Monoclinic Al2TaNbS8 from first principles

Al2TaNbS8 was modelled from AlNbS4 (I-4; itself made from GeS2 by substitution) by replacing 50% of the Nb by Ta in an ordered pattern.

Method
PBEsol: plane-wave DFT (GPAW), gave the structure
HSE06@PBE: hybrid DFT (GPAW), at the PBEsol geometry
MACE-MPA-0: machine-learned potential, relaxed for itself

Computing times, on virtual CPUs of a shared server
Method | k-points | One run
PBEsol (GPAW) | 4×4×3 | 1.9 min on 2 CPUs
r2SCAN (Quantum ESPRESSO) | 4×4×3 | not given
HSE06@PBE (GPAW) | 2×2×2 | 70 s on 2 CPUs
MACE-MPA-0 | n/a | under 1 s on 1 CPU
One run is the wall time to compute the 12-atom cell from scratch, at fixed geometry with those k-points, plus any analysis of its bands, orbitals and charges, which differs between methods.

The formation energy's elemental references include the S8 molecule.

Properties
Property | Method and value
Band gap (eV) | PBEsol gives 1.44, HSE06@PBE gives 2.65
Formation energy (eV/atom) | PBEsol gives −0.816, MACE-MPA-0 gives −0.852
Volume per atom (Å³) | PBEsol gives 24.54, MACE-MPA-0 gives 27.92
Bulk modulus (GPa) | PBEsol gives 16, MACE-MPA-0 gives 12
Harmonic-mean electron mass (m_e) | PBEsol gives 0.729

In PBEsol the gap is direct in this ordered cell; the valence edge is mainly S p; the conduction edge is mainly Nb d and Ta d.

Stability
At 0 K, PBEsol finds no imaginary vibration at the zone centre.

Structure
data_Al2TaNbS8
_symmetry_space_group_name_H-M 'C2'
_symmetry_Int_Tables_number 5
_cell_length_a 7.693
_cell_length_b 9.949
_cell_length_c 7.694
_cell_angle_alpha 90
_cell_angle_beta 90
_cell_angle_gamma 90
loop_
_atom_site_label
_atom_site_fract_x
_atom_site_fract_y
_atom_site_fract_z
Al1 0.2498 0.25 0.2501
S1 0.003 0.3745 0.2526
S2 0.4968 0.3746 0.2477
S3 0.2477 0.1255 0.0031
S4 0.2526 0.1254 0.4969
Ta1 0 0 0
Nb1 0 0.5 0.5